Trigonal AmAs from first principles

AmAs was built from AmSb (Fm-3m) by replacing Sb by As.

How was it computed?
We optimised the atoms and lattice with plane-wave PBEsol in our DFT code, keeping the symmetry. We then ran the hybrid HSE06 (our DFT code) on the result.

Computing times, on virtual CPUs of a shared AMD EPYC server
Method | k-points | One run
PBEsol (our DFT code) | 9×9×9 | 62 s on 1 CPU
SCAN+rVV10 (VASP) | 9×9×9 | not given
r2SCAN (our DFT code) | 9×9×9 | 83 s on 1 CPU
HSE06 (our DFT code) | 7×7×7 | 98 s on 16 CPUs
One run is the wall time to compute the 4-atom cell from scratch, at fixed geometry with those k-points, plus any analysis of its bands, orbitals and charges, which differs between methods.

To within 0.02 Å, the relaxed crystal has the higher symmetry Fm-3m. In a test of crystals so near a higher symmetry, about one in twenty had stopped over 1 meV per atom short of its minimum. The formation energy's elemental references include fcc Am. Several 5f metals to which DFT gives moments, such as δ-Pu and UAl2, really have no magnetic order. Spin-orbit coupling is strong in a 5f shell, and a method leaves it out unless its name or settings say otherwise. Spin-orbit coupling splits 5f bands by about 1 eV, so the gaps, masses and densities of states of a method without it are rough. PBEsol: Without a Hubbard U, the 5f levels lie too near the Fermi level, and PBEsol's volumes for magnetic 5f compounds are typically 4 to 5% below the measured ones. HSE06: A partly filled 5f shell can settle in one of several states, which need not be the lowest, nor the same in every cell. HSE06 tends to make a metal's bands too wide and its moments too large, so a GGA is often nearer to measurement. The density of states is a broadened average over interpolated bands, and can be 20% or more from the value at the Fermi level itself. Bulk AmAs was computed with one antiparallel order, which can lower its symmetry. At its relaxed geometry under PBEsol, the parallel order ends about 40 meV per magnetic atom lower, so the moment, gap and stability given are not the ground state's.

Where are the atoms?
{"space_group": "R-3m (No. 166, hexagonal axes)", "abc_angstrom": [4.113, 4.113, 10.063], "angles": [90, 90, 120], "sites": [["As", "3b", 0, 0, 0.5], ["Am", "3a", 0, 0, 0]]}

What does the calculation predict?
Method | Formation energy (eV/atom) | Volume per atom (Å³) | Bulk modulus (GPa) | Density of states within 0.4 eV of E_F (states/eV per atom)
PBEsol | −1.148 | 24.57 | 68 | 2.11
HSE06 | n/a | n/a | n/a | 0.78

It has no band gap in PBEsol, and the states at the Fermi level are mainly Am f. It has none in HSE06 either. r2SCAN in our DFT code disagrees on the volume per atom, giving 26.61 Å³.

What is known of its stability?
At 0 K, PBEsol finds no imaginary vibration at the zone centre.